Relaxed structures: Ca2MgS3

In Ca2MgS3, one Mg atom in 4 was replaced by Li, Zn or Sb. All runs used one cell of 24 atoms, in which the atoms and the lattice relaxed.

Li substituting for Mg in Ca2MgS3 (P-3m1), 1 in 4, spin-polarized, relaxed in r2SCAN:
{"group": "P-3m1", "cell": {"a": 7.85, "c": 9.55}, "sites": [["Ca", "2d", "1/3", "2/3", 0.3267], ["Ca", "6i", 0.1655, 0.3311, 0.678], ["Li", "1a", 0, 0, 0], ["Mg", "3e", 0, 0.5, 0], ["S", "1b", 0, 0, 0.5], ["S", "2d", "1/3", "2/3", 0.8498], ["S", "3f", 0, 0.5, 0.5], ["S", "6i", 0.1702, 0.3404, 0.1508]]}

Li substituting for Mg in Ca2MgS3 (P-3m1), 1 in 4, spin-polarized, relaxed in PBEsol:
{"group": "P-3m1", "cell": {"a": 7.78, "c": 9.446}, "sites": [["Ca", "2d", "1/3", "2/3", 0.3263], ["Ca", "6i", 0.1655, 0.331, 0.6778], ["Li", "1a", 0, 0, 0], ["Mg", "3e", 0, 0.5, 0], ["S", "1b", 0, 0, 0.5], ["S", "2d", "1/3", "2/3", 0.8493], ["S", "3f", 0, 0.5, 0.5], ["S", "6i", 0.1696, 0.3392, 0.1507]]}

Zn substituting for Mg in Ca2MgS3 (P-3m1), 1 in 4, relaxed in r2SCAN:
{"group": "P-3m1", "cell": {"a": 7.813, "c": 9.56}, "sites": [["Ca", "2d", "1/3", "2/3", 0.3247], ["Ca", "6i", 0.1664, 0.3327, 0.6756], ["Mg", "3e", 0, 0.5, 0], ["S", "1b", 0, 0, 0.5], ["S", "2d", "1/3", "2/3", 0.8505], ["S", "3f", 0, 0.5, 0.5], ["S", "6i", 0.1655, 0.331, 0.1472], ["Zn", "1a", 0, 0, 0]]}

Zn substituting for Mg in Ca2MgS3 (P-3m1), 1 in 4, relaxed in PBEsol:
{"group": "P-3m1", "cell": {"a": 7.745, "c": 9.459}, "sites": [["Ca", "2d", "1/3", "2/3", 0.3244], ["Ca", "6i", 0.1664, 0.3327, 0.6754], ["Mg", "3e", 0, 0.5, 0], ["S", "1b", 0, 0, 0.5], ["S", "2d", "1/3", "2/3", 0.8499], ["S", "3f", 0, 0.5, 0.5], ["S", "6i", 0.165, 0.3301, 0.1472], ["Zn", "1a", 0, 0, 0]]}

Sb substituting for Mg in Ca2MgS3 (P-3m1), 1 in 4, spin-polarized, relaxed in r2SCAN:
{"group": "P-3m1", "cell": {"a": 7.96, "c": 9.55}, "sites": [["Ca", "2d", "1/3", "2/3", 0.3362], ["Ca", "6i", 0.1662, 0.3325, 0.6759], ["Mg", "3e", 0, 0.5, 0], ["S", "1b", 0, 0, 0.5], ["S", "2d", "1/3", "2/3", 0.847], ["S", "3f", 0, 0.5, 0.5], ["S", "6i", 0.1769, 0.3538, 0.1514], ["Sb", "1a", 0, 0, 0]]}

Sb substituting for Mg in Ca2MgS3 (P-3m1), 1 in 4, spin-polarized, relaxed in PBEsol:
{"group": "P-3m1", "cell": {"a": 7.837, "c": 9.511}, "sites": [["Ca", "2d", "1/3", "2/3", 0.3365], ["Ca", "6i", 0.1669, 0.3338, 0.6732], ["Mg", "3e", 0, 0.5, 0], ["S", "1b", 0, 0, 0.5], ["S", "2d", "1/3", "2/3", 0.8489], ["S", "3f", 0, 0.5, 0.5], ["S", "6i", 0.1741, 0.3482, 0.1525], ["Sb", "1a", 0, 0, 0]]}
